Relaxed structures: MgSc2S4

In MgSc2S4, one Sc atom in 8 was replaced by Ti, Y or Pb. All runs used one cell of 28 atoms, in which the atoms and the lattice relaxed.

MgSc2S4 (I41/amd), relaxed in r2SCAN (VASP):
{"group": "I4_1/amd", "origin": 2, "cell": {"a": 7.541, "c": 10.66}, "sites": [["Mg", "4a", 0, 0.25, 0.875], ["S", "16h", 0, 0.0151, 0.2575], ["Sc", "8d", 0, 0, 0.5]]}

Ti substituting for Sc in MgSc2S4 (I41/amd), 1 in 8, spin-polarized, relaxed in r2SCAN (VASP):
{"group": "P2/m", "cell": {"a": 7.503, "b": 7.533, "c": 10.618, "beta": 90.32}, "sites": [["Mg", "2m", 0.2503, 0, 0.1255], ["Mg", "2n", 0.2505, 0.5, 0.3759], ["S", "2m", 0.0096, 0, 0.7364], ["S", "2m", 0.483, 0, 0.7422], ["S", "2n", 0.014, 0.5, 0.7572], ["S", "2n", 0.483, 0.5, 0.7556], ["S", "4o", 0.2435, 0.231, 0.5046], ["S", "4o", 0.2497, 0.264, 0.9917], ["Sc", "1b", 0, 0.5, 0], ["Sc", "1e", 0.5, 0.5, 0], ["Sc", "1g", 0.5, 0, 0.5], ["Sc", "4o", 0.2474, 0.249, 0.7477], ["Ti", "1c", 0, 0, 0.5]]}

Ti substituting for Sc in MgSc2S4 (I41/amd), 1 in 8, spin-polarized, relaxed in PBEsol (VASP):
{"group": "P2/m", "cell": {"a": 7.434, "b": 7.479, "c": 10.522, "beta": 90.4}, "sites": [["Mg", "2m", 0.251, 0, 0.1252], ["Mg", "2n", 0.251, 0.5, 0.3762], ["S", "2m", 0.0091, 0, 0.7342], ["S", "2m", 0.4815, 0, 0.7417], ["S", "2n", 0.0144, 0.5, 0.7573], ["S", "2n", 0.4817, 0.5, 0.7553], ["S", "4o", 0.2412, 0.2287, 0.5043], ["S", "4o", 0.2495, 0.2646, 0.9911], ["Sc", "1b", 0, 0.5, 0], ["Sc", "1e", 0.5, 0.5, 0], ["Sc", "1g", 0.5, 0, 0.5], ["Sc", "4o", 0.2469, 0.2492, 0.7475], ["Ti", "1c", 0, 0, 0.5]]}

Y substituting for Sc in MgSc2S4 (I41/amd), 1 in 8, relaxed in r2SCAN (VASP):
{"group": "P2/m", "cell": {"a": 7.605, "b": 7.568, "c": 10.713, "beta": 90.39}, "sites": [["Mg", "2m", 0.2504, 0, 0.3769], ["Mg", "2n", 0.2494, 0.5, 0.1271], ["S", "2m", 0.0217, 0, 0.7469], ["S", "2m", 0.4874, 0, 0.7572], ["S", "2n", 0.0177, 0.5, 0.7424], ["S", "2n", 0.4868, 0.5, 0.7401], ["S", "4o", 0.2506, 0.2671, 0.5064], ["S", "4o", 0.2605, 0.2421, 0.9893], ["Sc", "1d", 0.5, 0, 0], ["Sc", "1f", 0, 0.5, 0.5], ["Sc", "1h", 0.5, 0.5, 0.5], ["Sc", "4o", 0.254, 0.251, 0.7472], ["Y", "1a", 0, 0, 0]]}

Y substituting for Sc in MgSc2S4 (I41/amd), 1 in 8, relaxed in PBEsol (VASP):
{"group": "P2/m", "cell": {"a": 7.55, "b": 7.51, "c": 10.624, "beta": 90.43}, "sites": [["Mg", "2m", 0.2505, 0, 0.3767], ["Mg", "2n", 0.2485, 0.5, 0.1275], ["S", "2m", 0.0233, 0, 0.7469], ["S", "2m", 0.4867, 0, 0.7576], ["S", "2n", 0.0192, 0.5, 0.742], ["S", "2n", 0.4862, 0.5, 0.7398], ["S", "4o", 0.2505, 0.2682, 0.5064], ["S", "4o", 0.2609, 0.2416, 0.9886], ["Sc", "1d", 0.5, 0, 0], ["Sc", "1f", 0, 0.5, 0.5], ["Sc", "1h", 0.5, 0.5, 0.5], ["Sc", "4o", 0.2545, 0.251, 0.747], ["Y", "1a", 0, 0, 0]]}

Pb substituting for Sc in MgSc2S4 (I41/amd), 1 in 8, relaxed in r2SCAN (VASP):
{"group": "P2/m", "cell": {"a": 7.608, "b": 7.557, "c": 10.77, "beta": 90.61}, "sites": [["Mg", "2m", 0.2498, 0, 0.377], ["Mg", "2n", 0.2468, 0.5, 0.1292], ["Pb", "1a", 0, 0, 0], ["S", "2m", 0.0261, 0, 0.7413], ["S", "2m", 0.4902, 0, 0.7578], ["S", "2n", 0.0194, 0.5, 0.7418], ["S", "2n", 0.4894, 0.5, 0.7384], ["S", "4o", 0.2508, 0.2671, 0.5062], ["S", "4o", 0.2664, 0.246, 0.9878], ["Sc", "1d", 0.5, 0, 0], ["Sc", "1f", 0, 0.5, 0.5], ["Sc", "1h", 0.5, 0.5, 0.5], ["Sc", "4o", 0.2566, 0.2507, 0.7456]]}
